Crystal record: Al2Ge4O11 (P-1)

Al2Ge4O11 was modelled from In2Ge4O11 (P-1; itself made from Al2Si4O11 by substitution) by replacing In by Al.

Structure relaxed by r2SCAN+D3(BJ) in the program VASP. Also run on that structure: the hybrid PBE0@PBE (GPAW). Relaxed separately: rev-vdW-DF2 (VASP).

Computing times, on virtual CPUs of a shared AMD EPYC server
Method | k-points | One run
r2SCAN+D3(BJ) (VASP) | 4×4×2 | not given
r2SCAN+D3(BJ) (GPAW) | 4×4×2 | 14 min on 8 CPUs
rev-vdW-DF2 (VASP) | 4×4×2 | not given
r2SCAN+rVV10 (VASP) | 4×4×2 | not given
PBE0@PBE (GPAW) | 2×3×1 | 68 s on 4 CPUs
One run is the wall time to compute the 17-atom cell from scratch, at fixed geometry with those k-points, plus any analysis of its bands, orbitals and charges, which differs between methods.

The crystal is triclinic (P-1). Its primitive cell in extended XYZ format, in Å:
17
Lattice="5.2989 -0.0328 -0.008 2.524 4.6352 0.0695 0.8286 1.4484 9.2973" pbc="T T T"
O 3.911 2.301 0.031
O 7.515 4.031 8.199
O 1.136 2.02 1.16
O 3.2 1.482 8.142
O 5.452 4.569 1.217
O 3.152 3.038 5.768
O 5.499 3.013 3.591
O 6.283 4.863 5.784
O 2.368 1.187 3.575
O 1.047 1.203 6.231
O 7.605 4.848 3.128
Ge 2.519 4.469 6.527
Ge 6.133 1.581 2.831
Ge 2.759 1.469 6.432
Ge 5.892 4.582 2.927
Al 6.192 4.609 9.335
Al 2.46 1.441 0.023

Band gap (eV): r2SCAN+D3(BJ) gives 2.89, PBE0@PBE gives 4.99, rev-vdW-DF2 gives 2.06
Formation energy (eV/atom): r2SCAN+D3(BJ) gives −2.239, rev-vdW-DF2 gives −2.157
Volume per atom (Å³): r2SCAN+D3(BJ) gives 13.45, rev-vdW-DF2 gives 13.83
Harmonic-mean electron mass (m_e): r2SCAN+D3(BJ) gives 0.436, rev-vdW-DF2 gives 0.428

In r2SCAN+D3(BJ) the gap is direct; the valence edge is mainly O p; the conduction edge is mainly Ge s and O s.

At 0 K, the machine-learned potential MACE-MPA-0+D3(BJ) finds no imaginary vibration in a supercell of 68 atoms.